Monoclinic HgCdSnSe2S2 from first principles

This crystal was derived from HgZnSnS4 (I-4; itself made from HgAl2S4 by substitution) by replacing 50% of the S by Se in an ordered pattern, then replacing Zn by Cd.

Structure relaxed by PBEsol in the program Quantum ESPRESSO. Also run on that structure: the hybrid HSE06@PBE (GPAW). Relaxed separately: the machine-learned potential PET-OMAD-S.

Computing times, on virtual CPUs of a shared server
Method | k-points | One run
PBEsol (Quantum ESPRESSO) | 6×6×6 | not given
GLLB-SC (GPAW) | 6×6×6 | 1.9 min on 6 CPUs
HSE06@PBE (GPAW) | 3×3×3 | 2.7 min on 2 CPUs
PET-OMAD-S | n/a | under 1 s on 1 CPU
One run is the wall time to compute the 7-atom cell from scratch, at fixed geometry with those k-points, plus any analysis of its bands, orbitals and charges, which differs between methods.

Spin-orbit coupling is left out of the properties listed below, though the crystal holds Hg. The formation energy's elemental references include the S8 molecule.

data_HgCdSnSe2S2
_symmetry_space_group_name_H-M 'C2'
_symmetry_Int_Tables_number 5
_cell_length_a 8.153
_cell_length_b 11.015
_cell_length_c 5.842
_cell_angle_alpha 90
_cell_angle_beta 134.03
_cell_angle_gamma 90
loop_
_atom_site_label
_atom_site_fract_x
_atom_site_fract_y
_atom_site_fract_z
Se1 0.2272 0.142 0.5042
S1 0.2522 0.8597 0.0035
Cd1 0 0.4957 0
Sn1 0 0.7521 0.5
Hg1 0 0.9988 0

Cd has 2 S at 2.53 and 2 Se at 2.64 Å; Sn has 2 S at 2.42 and 2 Se at 2.55 Å; Hg has 2 S at 2.55 and 2 Se at 2.65 Å.

Band gap (eV): PBEsol gives 0.74, HSE06@PBE gives 1.64
Formation energy (eV/atom): PBEsol gives −0.358, PET-OMAD-S gives −0.362
Volume per atom (Å³): PBEsol gives 26.94, PET-OMAD-S gives 27.16
Bulk modulus (GPa): PET-OMAD-S gives 26
Harmonic-mean electron mass (m_e): PBEsol gives 0.117
Harmonic-mean hole mass (m_e): PBEsol gives 0.26

In PBEsol the gap is direct; the valence edge is mainly Se p and S p.

At 0 K, PET-OMAD-S finds no imaginary vibration in a supercell of 56 atoms.